Relaxed structures: InGa2As2Sb

In InGa2As2Sb, a fraction x of the As atoms was replaced by N. Every composition used one cell of 12 atoms with 4 of these sites, and the atoms and the lattice relaxed.

In2Ga4As3NSb2 (P1), relaxed in PBEsol (doubtful: it relaxed to a cell whose proportions differ from the given one's by over 8%):
12
Lattice="6.6936 -2.0495 -0.002 4.2561 2.0432 5.2072 -2.432 -4.0871 5.2074" pbc="T T T"
As 3.129 -2.024 2.997
Ga 0.74 -2.013 3.352
Sb 6.749 -2.02 4.733
Sb 0.132 -4.101 4.753
In 4.051 -5.887 5.348
In 4.08 -2.32 5.419
N 3.544 -4.106 6.636
As 3.618 -0.008 6.592
Ga 1.598 -4.097 7.015
Ga 7.958 -2.035 7.046
As 7.199 -4.112 8.12
Ga 4.663 -4.104 8.274

InGa2AsNSb (P1), relaxed in PBEsol (doubtful: it relaxed to a cell whose proportions differ from the given one's by over 8%):
12
Lattice="6.4607 -2.0237 0.0385 4.1193 1.9509 5.0489 -2.2785 -3.9123 4.9916" pbc="T T T"
Ga 3.734 -0.321 1.889
N 3.111 -1.97 2.924
Ga 1.172 -1.932 3.245
Sb 0.212 -3.951 4.564
Sb 6.579 -1.993 4.624
In 3.934 -5.707 5.099
In 3.827 -2.24 5.059
N 3.346 -4.004 6.359
As 3.606 -0.021 6.49
Ga 7.7 -1.695 7.005
As 6.98 -3.987 7.778
Ga 4.516 -3.961 7.919

In2Ga4AsN3Sb2 (P1), relaxed in PBEsol (doubtful: it relaxed to a cell whose proportions differ from the given one's by over 8%):
12
Lattice="6.1737 -1.8695 -0.028 3.9182 1.9064 4.9623 -2.2698 -3.7495 4.9638" pbc="T T T"
Ga 0.352 -1.863 2.844
As 2.766 -1.87 2.79
Sb 6.277 -1.828 4.496
Sb 0.089 -3.777 4.56
In 9.662 0.042 5.043
In 3.635 -1.84 5.213
N 3.133 0.011 6.269
N 3.348 -3.707 6.368
Ga 7.461 -2.098 6.807
Ga 1.435 -3.496 6.885
Ga 4.76 -3.728 7.785
N 6.789 -3.735 7.751

InGa2N2Sb (P1), relaxed in r2SCAN:
12
Lattice="5.9445 -1.7905 -0.034 3.7571 1.7902 4.8539 -2.1876 -3.5816 4.8884" pbc="T T T"
Ga 3.419 0 1.977
Ga 0.753 -1.791 2.732
N 2.738 -1.791 2.752
Sb 6.029 -1.791 4.448
Sb 0.084 -3.582 4.482
In 3.294 -1.791 4.922
In 9.238 0 4.887
N 3.099 -3.582 6.219
N 3.099 0 6.219
Ga 7.176 -1.791 6.831
Ga 4.51 -3.582 7.586
N 6.495 -3.581 7.606

InGa2N2Sb (P1), relaxed in PBEsol (doubtful: it relaxed to a cell whose proportions differ from the given one's by over 8%):
12
Lattice="5.9298 -1.7762 -0.0378 3.7442 1.7743 4.8534 -2.1848 -3.5518 4.8923" pbc="T T T"
Ga 3.414 0 1.988
Ga 0.754 -1.777 2.715
N 2.735 -1.775 2.755
Sb 0.081 -3.553 4.495
Sb 6.01 -1.778 4.457
In 3.271 -1.777 4.916
In 9.2 -0.002 4.878
N 3.085 -3.552 6.215
N 3.085 -0.001 6.215
Ga 7.158 -1.777 6.842
Ga 4.499 -3.554 7.569
N 6.48 -3.552 7.609
